Orthorhombic Cu3ClI2 from first principles

Cu3ClI2 was built from Li3ClI2 (Imm2) by replacing Li by Cu.

We optimised the atoms and lattice with plane-wave PBEsol in GPAW, keeping the symmetry. We then ran G0W0@PBEsol (VASP) on the result.

Computing times, on virtual CPUs of a shared Intel Xeon server
Method | k-points | One run
PBEsol (GPAW) | 6×6×6 | 2.1 min on 2 CPUs
r2SCAN (VASP) | 6×6×6 | not given
TASK (GPAW) | 6×6×6 | 8 min on 2 CPUs
DD-r2SCANH (VASP) | 4×4×4 | not given
HSE06 (VASP) | 4×4×4 | not given
G0W0@PBEsol (VASP) | 3×3×3 | not given
evGW@r2SCAN (VASP) | 3×3×3 | not given
One run is the wall time to compute the 6-atom cell from scratch, at fixed geometry with those k-points, plus any analysis of its bands, orbitals and charges, which differs between methods. One run of DD-r2SCANH (VASP) leaves out the run for its permittivity. Semilocal runs correct the energies, forces and stresses of HSE06 (VASP) for a coarse k-mesh, and a single run's time leaves them out.

The G0W0@PBEsol gap is rough, as its basis and k-mesh aren't fully converged. Spin-orbit coupling is left out of the properties listed below, though the crystal holds I. The formation energy's elemental references include the I2 molecule.

The crystal is orthorhombic (Imm2). Its primitive cell in JSON:
{"lattice_angstrom": [[-4.0962, 0.0, 0.0], [0.0, 0.0, -5.6835], [2.0481, -6.1396, -2.8417]], "species": ["Cu", "Cu", "Cu", "Cl", "I", "I"], "fractional": [[0.0, 0.0098, 0.0], [0.6547, 0.4164, 0.3093], [0.3453, 0.7258, 0.6907], [0.5, 0.8031, 0.0], [0.8368, 0.4601, 0.6736], [0.1632, 0.1338, 0.3264]]}

Band gap (eV): PBEsol gives 0.84, G0W0@PBEsol gives 1.89
Formation energy (eV/atom): PBEsol gives −0.309
Volume per atom (Å³): PBEsol gives 23.82
Bulk modulus (GPa): PBEsol gives 51

In PBEsol the gap is direct; the valence edge is mainly Cu d and I p; the conduction edge is mainly Cu s and I s. evGW@r2SCAN tends to overestimate gaps. The self-consistent evGW@r2SCAN in the program VASP gives a band gap of 2.57 eV. The hybrid DD-r2SCANH in the program VASP disagrees on the band gap, giving 2.66 eV. The hybrid HSE06 in the program VASP disagrees on the band gap, giving 2.46 eV.

At 0 K, PBEsol finds no imaginary vibration at the zone centre.